Computed properties of FeB3N4 (P-6m2)

The starting structure is that of BN (P6_3/mmc), with 1/4 of the B replaced by Fe in one ordered arrangement.

Method
GPAW relaxed the cell in PBE+D3(BJ), with GPAW's PBE PAW data sets, plane waves to 850 eV, Gaussian smearing of 0.1 eV, D3(BJ) dispersion.

Computing times, on virtual CPUs of a shared server
Method | k-points | One run
PBE+D3(BJ) (GPAW) | 16×16×3 | 2.4 min on 2 CPUs
r2SCAN (GPAW) | 16×16×3 | 3.5 min on 4 CPUs
One run is the wall time to compute the 8-atom cell from scratch, at fixed geometry with those k-points, plus any analysis of its bands, orbitals and charges, which differs between methods.

A machine-learned potential finds that this structure, once disturbed, distorts and gains at least 431 meV per atom. The density of states is a broadened average over interpolated bands, and can be 20% or more from the value at the Fermi level itself. The properties listed below are for a state with no moment on Fe.

Structure
Hexagonal, P-6m2 (No. 187), with a = 2.690 Å, c = 12.967 Å
B 2g (0, 0, 0.2432), 1b (0, 0, 1/2)
N 2i (2/3, 1/3, 0.2442), 1c (1/3, 2/3, 0), 1d (1/3, 2/3, 1/2)
Fe 1a (0, 0, 0)

Properties
Method | Formation energy (eV/atom) | Volume per atom (Å³) | Density of states at E_F (states/eV per atom)
PBE+D3(BJ) | −0.311 | 10.16 | 0.18

It has no band gap in PBE+D3(BJ), and the states at the Fermi level are mainly Fe d. In VASP, PBE+D3(BJ) gives a formation energy of −0.390 eV/atom.